Relaxed structures: TaPt3S2Se6

In TaPt3S2Se6, one S atom in 6 (next to 2 Pt and 1 Ta) was replaced by N, P or Sb. All runs used one cell of 36 atoms, in which the atoms and the lattice relaxed.

N substituting for S (next to 2 Pt and 1 Ta) in TaPt3S2Se6 (Pm), 1 in 6, relaxed in PBE+D3(BJ):
36
Lattice="-8.2477 0 0.1622 0.9932 0 -8.1489 0 -10.8113 0" pbc="T T T"
Se -5.368 -9.023 -7.203
Se -5.331 -5.406 -7.214
Se -5.368 -1.789 -7.203
Se -2.939 -7.217 -6.466
Se -2.939 -3.594 -6.466
Se -2.937 0 -6.424
Pt -1.273 -9.015 -6.089
Pt -1.276 -5.406 -6.122
Pt -1.273 -1.796 -6.089
Se 0.429 -7.208 -5.824
Se 0.429 -3.603 -5.824
Se 0.394 0 -5.598
Se -5.42 -5.406 -4.37
Se -5.431 -9.033 -4.287
Se -5.431 -1.779 -4.287
Pt -3.711 -7.212 -4.071
Pt -3.711 -3.6 -4.071
Pt -3.69 0 -4.035
S -2.11 -5.406 -3.856
S -2.101 -8.999 -3.827
S -2.101 -1.812 -3.827
S -7.748 -7.267 -2.362
S -7.748 -3.544 -2.362
N -7.405 0 -1.864
Pt -6.245 -5.406 -1.826
Pt -6.146 -9.023 -1.745
Se -4.477 -7.185 -1.665
Se -4.477 -3.626 -1.665
Pt -6.146 -1.788 -1.745
Se -4.386 0 -1.605
Se -1.606 -8.997 -0.387
Se -1.566 -5.406 -0.388
Se -1.606 -1.814 -0.387
Ta -7.982 0 -0.096
Ta -7.873 -7.212 -0.022
Ta -7.873 -3.599 -0.022

P substituting for S (next to 2 Pt and 1 Ta) in TaPt3S2Se6 (Pm), 1 in 6, relaxed in PBE+D3(BJ):
36
Lattice="-8.1691 0 0.2229 1.0447 0 -8.125 0 -10.8715 0" pbc="T T T"
Se -5.205 -9.056 -7.153
Se -5.205 -1.816 -7.153
Se -5.195 -5.436 -7.142
Se -2.811 -7.253 -6.352
Se -2.811 -3.618 -6.352
Se -2.812 0 -6.334
Pt -1.161 -9.062 -6.003
Pt -1.162 -5.436 -6.013
Pt -1.161 -1.81 -6.003
Se 0.543 -7.248 -5.781
Se 0.543 -3.623 -5.781
Se 0.537 0 -5.756
Se -5.315 -9.057 -4.27
Se -5.306 -5.436 -4.298
Se -5.315 -1.814 -4.27
Pt -3.606 -7.248 -3.979
Pt -3.606 -3.623 -3.979
Pt -3.613 0 -3.962
S -2.012 -9.068 -3.714
S -2.014 -5.436 -3.74
S -2.012 -1.804 -3.714
P -7.76 0 -2.376
S -7.753 -7.246 -2.32
S -7.753 -3.625 -2.32
Pt -6.225 -9.055 -1.751
Pt -6.213 -5.436 -1.782
Pt -6.225 -1.817 -1.751
Se -4.423 -7.21 -1.59
Se -4.423 -3.662 -1.59
Se -4.495 0 -1.583
Se -1.565 -9.068 -0.322
Se -1.563 -5.436 -0.321
Se -1.565 -1.803 -0.322
Ta -7.798 -7.242 0.026
Ta -7.798 -3.63 0.026
Ta -7.802 0 0.012

Sb substituting for S (next to 2 Pt and 1 Ta) in TaPt3S2Se6 (Pm), 1 in 6, relaxed in PBE+D3(BJ):
36
Lattice="-8.1712 0 0.1726 0.9932 0 -8.2202 0 -10.9169 0" pbc="T T T"
Se -5.238 -9.092 -7.294
Se -5.234 -5.458 -7.264
Se -5.238 -1.825 -7.294
Se -2.846 -7.282 -6.435
Se -2.846 -3.635 -6.435
Se -2.855 0 -6.424
Pt -1.202 -9.098 -6.092
Pt -1.197 -5.458 -6.092
Pt -1.202 -1.819 -6.092
Se 0.505 0 -5.897
Se 0.502 -7.282 -5.849
Se 0.502 -3.635 -5.849
Se -5.351 -5.458 -4.371
Se -5.345 -9.085 -4.336
Se -5.345 -1.831 -4.336
Pt -3.643 -7.266 -4.059
Pt -3.643 -3.651 -4.059
Pt -3.662 0 -4.04
S -2.061 -9.107 -3.795
S -2.049 -5.458 -3.825
S -2.061 -1.81 -3.795
Sb 0.12 0 -2.843
S -7.739 -7.246 -2.35
S -7.739 -3.671 -2.35
Pt -6.221 -9.037 -1.788
Pt -6.185 -5.458 -1.816
Pt -6.221 -1.88 -1.788
Se -4.558 0 -1.652
Se -4.376 -7.214 -1.649
Se -4.376 -3.703 -1.649
Se -1.544 -9.106 -0.303
Se -1.538 -5.458 -0.299
Se -1.544 -1.811 -0.303
Ta -7.779 -7.274 -0.002
Ta -7.779 -3.642 -0.002
Ta -7.786 0 -0.017
